Zr2TiSSe5 (Cm)

The starting structure is that of ZrSe2 (P-3m1), with 1/6 of the Se replaced by S and 1/3 of the Zr replaced by Ti in one ordered arrangement.

We optimised the atoms and lattice with plane-wave PBE+D3(BJ) in VASP, keeping the symmetry.

Computing times, on virtual CPUs of a shared server
Method | k-points | One run
PBE+D3(BJ) (VASP) | 9×9×4 | 3.7 min on 6 CPUs
One run is the wall time to compute the 9-atom cell from scratch, at fixed geometry with those k-points, plus any analysis of its bands, orbitals and charges, which differs between methods.

The density of states is a broadened average over interpolated bands, and can be 20% or more from the value at the Fermi level itself. The orbitals' densities at the program's own Fermi level add up to more than the PBE+D3(BJ) density of states. Two such values in three are over 10% too low, and some by half. The formation energy's elemental references include the S8 molecule.

Property | PBE+D3(BJ)
Formation energy (eV/atom) | −1.305
Volume per atom (Å³) | 22.68
Density of states at E_F (states/eV per atom) | 0.14

It has no band gap in PBE+D3(BJ), and the states at the Fermi level are mainly Se p, Ti d and Zr d.

The crystal is monoclinic, Cm (No. 8), with a = 13.468 Å, b = 3.641 Å, c = 8.632 Å, β = 105.3°. Its sites are S 2a (0.1472, 0, 0.535); Ti 2a (0.3304, 0, 0.665); Se 2a (0.7955, 0, 0.855), 2a (0.2004, 0, 0.131), 2a (0.4647, 0, 0.207), 2a (0.8700, 0, 0.478), 2a (0.5272, 0, 0.790); Zr 2a (0.9962, 0, 0.998), 2a (0.6684, 0, 0.342).